Relaxed structures: TlTe

In TlTe, one Tl atom in 16 was replaced by Si, Zn or In. All runs used one cell of 32 atoms, in which the atoms and the lattice relaxed.

TlTe (C2/c), relaxed in PBEsol:
{"group": "C2/c", "cell": {"a": 14.229, "b": 12.862, "c": 6.074, "beta": 115.26}, "sites": [["Te", "4b", 0, 0.5, 0], ["Te", "4e", 0, 0, 0.25], ["Te", "8f", 0.165, 0.3351, 0.165], ["Tl", "8f", 0.0787, 0.23, 0.5786], ["Tl", "8f", 0.2298, 0.0787, 0.2297]]}

Si substituting for Tl in TlTe (C2/c), 1 in 16, relaxed in PBEsol:
32
Lattice="-6.3849 6.4257 3.0021 6.4538 6.4633 3.0706 -0.0633 0.0057 -12.1584" pbc="T T T"
Te 0.062 0.416 -10.528
Si 0.92 2.836 -9.634
Te -1.526 3.978 -9.24
Te 0.096 6.468 -9.078
Tl 3.269 5.371 -9.023
Tl -0.794 2.968 -6.182
Tl -3.452 5.295 -6.178
Te -0.08 6.557 -6.051
Te -2.359 8.461 -6.095
Te 2.228 4.463 -5.98
Tl 3.42 7.506 -6.03
Tl 0.846 9.919 -6.013
Te -2.189 4.428 -3.196
Tl 0.959 2.991 -3.078
Tl -3.55 7.551 -3.133
Tl 3.465 5.434 -2.995
Te 0.037 6.465 -3.012
Te 2.27 8.474 -2.995
Tl -0.954 9.911 -2.985
Te 0.023 12.849 -1.469
Tl -1.263 2.938 -0.277
Tl -3.466 5.538 -0.113
Te -0.025 6.465 0.037
Te -1.958 8.646 -0.003
Tl 3.458 7.46 0.058
Tl 1.095 9.98 0.077
Te 1.835 3.942 0.248
Te -6.345 6.459 1.566
Te 0.038 12.869 1.614
Tl -3.258 7.251 2.947
Tl -1.103 10.034 3.096
Te 1.973 8.82 3.199

Si substituting for Tl in TlTe (C2/c), 1 in 16, relaxed in r2SCAN:
32
Lattice="-6.6244 6.6631 3.0355 6.6166 6.6102 3.1327 -0.0913 0.0257 -12.3903" pbc="T T T"
Te 0.069 0.485 -10.668
Si 0.761 2.974 -9.909
Te -1.606 4.121 -9.472
Te 0.02 6.696 -9.274
Tl 3.13 5.312 -9.195
Tl -0.802 3.062 -6.372
Tl -3.549 5.483 -6.226
Te -0.062 6.726 -6.165
Tl 3.434 7.7 -6.196
Te -2.178 8.706 -6.208
Tl 0.882 10.304 -6.181
Te 2.322 4.544 -6.043
Tl -3.723 7.84 -3.258
Te -2.262 4.605 -3.232
Tl 0.891 3.131 -3.131
Tl 3.576 5.564 -3.069
Te 0.041 6.669 -3.078
Te 2.318 8.622 -3.069
Tl -1.031 10.232 -3.045
Te -6.623 6.691 -1.47
Te -0.068 13.251 -1.471
Tl -1.455 2.952 -0.298
Tl -3.639 5.745 -0.116
Te -0.127 6.736 0.027
Tl 3.543 7.732 -0.024
Te -2.039 8.847 -0.026
Tl 1.071 10.321 0.07
Te 1.731 3.962 0.216
Te -6.587 6.693 1.617
Tl -3.456 7.588 3.043
Tl -1.252 10.448 3.149
Te 1.795 9.107 3.228

Zn substituting for Tl in TlTe (C2/c), 1 in 16, relaxed in PBEsol:
32
Lattice="-6.2951 6.4267 3.0312 6.4552 6.5571 3.0906 -0.0571 -0.0255 -12.1891" pbc="T T T"
Te 0.034 0.199 -10.588
Zn 1.159 2.662 -10.025
Te -1.062 3.829 -9.123
Tl 3.343 5.47 -9.074
Te 0.157 6.5 -9.089
Tl -0.816 2.858 -6.068
Tl -3.359 5.301 -6.125
Tl 3.511 7.661 -6.068
Te -2.654 8.574 -6.064
Te 2.137 4.593 -5.992
Te 0.011 6.467 -6.048
Tl 0.667 9.875 -6.021
Te -2.192 4.515 -3.109
Tl -3.488 7.577 -3.067
Tl 0.988 2.951 -3.017
Tl 3.45 5.565 -2.995
Te -0.004 6.567 -2.998
Te 2.179 8.664 -3.042
Tl -0.899 10.009 -2.9
Te 0.003 0.021 -1.449
Te 0.143 12.881 -1.441
Tl -1.15 2.96 -0.184
Tl -3.397 5.532 -0.059
Te 0.061 6.494 0.048
Te 2.016 4.219 0.06
Tl 3.493 7.57 0.074
Te -1.94 8.758 0.063
Tl 1.143 10.01 0.125
Te 0.115 12.845 1.658
Tl -3.135 7.237 2.983
Tl -1.006 10.054 3.103
Te 2.114 8.9 3.263

Zn substituting for Tl in TlTe (C2/c), 1 in 16, relaxed in r2SCAN:
32
Lattice="-6.477 6.6257 3.106 6.6125 6.7334 3.163 -0.0549 -0.0533 -12.4244" pbc="T T T"
Te 0.06 0.217 -10.783
Zn 1.186 2.72 -10.25
Te -1.012 3.928 -9.299
Te 0.142 6.62 -9.254
Tl 3.396 5.559 -9.248
Tl -0.818 2.916 -6.199
Tl -3.453 5.435 -6.187
Tl 3.611 7.892 -6.183
Te -2.841 8.82 -6.192
Tl 0.597 10.102 -6.155
Te 2.195 4.741 -6.083
Te 0.095 6.568 -6.136
Te -2.224 4.688 -3.134
Tl 3.566 5.704 -3.059
Tl -3.591 7.784 -3.147
Te 2.207 8.863 -3.083
Tl 1.055 2.999 -3.023
Te -0.015 6.738 -3.043
Tl -0.879 10.257 -2.895
Te 0.001 0.026 -1.467
Te 0.131 13.233 -1.443
Tl -1.259 3.004 -0.181
Tl -3.54 5.675 -0.042
Tl 3.547 7.779 0.04
Te 1.98 4.358 0.054
Te 0.051 6.685 0.067
Te -1.944 9.006 0.095
Tl 1.183 10.321 0.193
Te 0.091 13.214 1.737
Tl -3.213 7.454 3.081
Tl -1.109 10.388 3.15
Te 2.065 9.171 3.371

In substituting for Tl in TlTe (C2/c), 1 in 16, relaxed in PBEsol:
32
Lattice="-6.406 6.4418 3.0358 6.4046 6.4415 3.0338 0.0019 0.0009 -12.1414" pbc="T T T"
Te 0.036 0.139 -10.619
In 1.052 2.919 -9.153
Te -1.875 4.13 -9.1
Tl 3.449 5.477 -9.109
Te 0.016 0.061 -7.58
Te 2.072 4.307 -6.164
Tl -3.437 5.395 -6.091
Te -0.046 6.47 -6.072
Tl 3.436 7.428 -6.066
Tl 1.029 9.943 -6.06
Tl -0.986 2.937 -6.049
Te -2.193 8.578 -6.046
Te -2.182 4.366 -3.064
Tl 0.974 2.944 -3.032
Tl 3.419 5.401 -3.032
Te 0.006 6.448 -3.037
Tl -3.456 7.478 -3.03
Te 2.146 8.523 -3.029
Tl -0.984 9.981 -3.043
Tl -1.067 2.95 -0.052
Tl -3.437 5.454 -0.007
Te -0.018 6.441 0.005
Tl 3.435 7.455 0.012
Te -2.09 8.596 -0.026
Tl 1.003 9.944 0.002
Te 2.025 4.212 0.117
Te -6.376 6.435 1.528
Te -0.006 12.841 1.531
Te 0.042 6.466 3.04
Tl -3.379 7.386 3.012
Tl -1.054 9.952 3.048
Te 2.049 8.649 3.056
